Relaxed structures: Cr8Co

A uniaxial stress strained Cr8Co along [100]. Positive strain is tensile. The atoms and the rest of the lattice relaxed, so that the only stress is the imposed one.

Cr8Co (I4/mmm), -2.4% uniaxial strain along [100], spin-polarized, relaxed in PBEsol:
{"group": "Immm", "cell": {"a": 2.836, "b": 8.219, "c": 8.489}, "sites": [["Co", "2a", 0, 0, 0], ["Cr", "4g", 0, 0.3298, 0], ["Cr", "4i", 0, 0, 0.3329], ["Cr", "8l", 0, 0.3328, 0.3306]]}

Cr8Co (I4/mmm), -2.4% uniaxial strain along [100], spin-polarized, relaxed in r2SCAN (doubtful):
{"group": "Immm", "cell": {"a": 2.855, "b": 8.287, "c": 8.553}, "sites": [["Co", "2a", 0, 0, 0], ["Cr", "4g", 0, 0.3307, 0], ["Cr", "4i", 0, 0, 0.3325], ["Cr", "8l", 0, 0.334, 0.3321]]}

Cr8Co (I4/mmm), -1.2% uniaxial strain along [100], spin-polarized, relaxed in PBEsol:
{"group": "Immm", "cell": {"a": 2.827, "b": 8.32, "c": 8.455}, "sites": [["Co", "2a", 0, 0, 0], ["Cr", "4g", 0, 0.3306, 0], ["Cr", "4i", 0, 0, 0.3321], ["Cr", "8l", 0, 0.3322, 0.331]]}

Cr8Co (I4/mmm), -1.2% uniaxial strain along [100], spin-polarized, relaxed in r2SCAN (doubtful):
{"group": "Immm", "cell": {"a": 2.846, "b": 8.389, "c": 8.52}, "sites": [["Co", "2a", 0, 0, 0], ["Cr", "4g", 0, 0.3311, 0], ["Cr", "4i", 0, 0, 0.332], ["Cr", "8l", 0, 0.3334, 0.3325]]}

Cr8Co (I4/mmm), +1.2% uniaxial strain along [100], spin-polarized, relaxed in PBEsol:
{"group": "Immm", "cell": {"a": 2.811, "b": 8.388, "c": 8.522}, "sites": [["Co", "2a", 0, 0, 0], ["Cr", "4g", 0, 0.3307, 0], ["Cr", "4i", 0, 0, 0.3323], ["Cr", "8l", 0, 0.3321, 0.3309]]}

Cr8Co (I4/mmm), +1.2% uniaxial strain along [100], spin-polarized, relaxed in r2SCAN (doubtful):
{"group": "Immm", "cell": {"a": 2.83, "b": 8.463, "c": 8.593}, "sites": [["Co", "2a", 0, 0, 0], ["Cr", "4g", 0, 0.3311, 0], ["Cr", "4i", 0, 0, 0.332], ["Cr", "8l", 0, 0.3334, 0.3325]]}

Cr8Co (I4/mmm), +2.4% uniaxial strain along [100], spin-polarized, relaxed in PBEsol:
{"group": "Immm", "cell": {"a": 2.803, "b": 8.357, "c": 8.623}, "sites": [["Co", "2a", 0, 0, 0], ["Cr", "4g", 0, 0.33, 0], ["Cr", "4i", 0, 0, 0.3332], ["Cr", "8l", 0, 0.3327, 0.3302]]}

Cr8Co (I4/mmm), +2.4% uniaxial strain along [100], spin-polarized, relaxed in r2SCAN (doubtful):
{"group": "Immm", "cell": {"a": 2.822, "b": 8.436, "c": 8.695}, "sites": [["Co", "2a", 0, 0, 0], ["Cr", "4g", 0, 0.3309, 0], ["Cr", "4i", 0, 0, 0.3324], ["Cr", "8l", 0, 0.3339, 0.3321]]}

Cr8Co (I4/mmm), +2.4% uniaxial strain along [100], other dimensions held, spin-polarized, relaxed in PBEsol:
{"group": "Immm", "cell": {"a": 2.819, "b": 8.421, "c": 8.623}, "sites": [["Co", "2a", 0, 0, 0], ["Cr", "4g", 0, 0.3304, 0], ["Cr", "4i", 0, 0, 0.3328], ["Cr", "8l", 0, 0.3323, 0.3304]]}

Cr8Co (I4/mmm), +2.4% uniaxial strain along [100], other dimensions held, spin-polarized, relaxed in r2SCAN (doubtful):
{"group": "Immm", "cell": {"a": 2.838, "b": 8.491, "c": 8.695}, "sites": [["Co", "2a", 0, 0, 0], ["Cr", "4g", 0, 0.3311, 0], ["Cr", "4i", 0, 0, 0.332], ["Cr", "8l", 0, 0.3339, 0.3325]]}
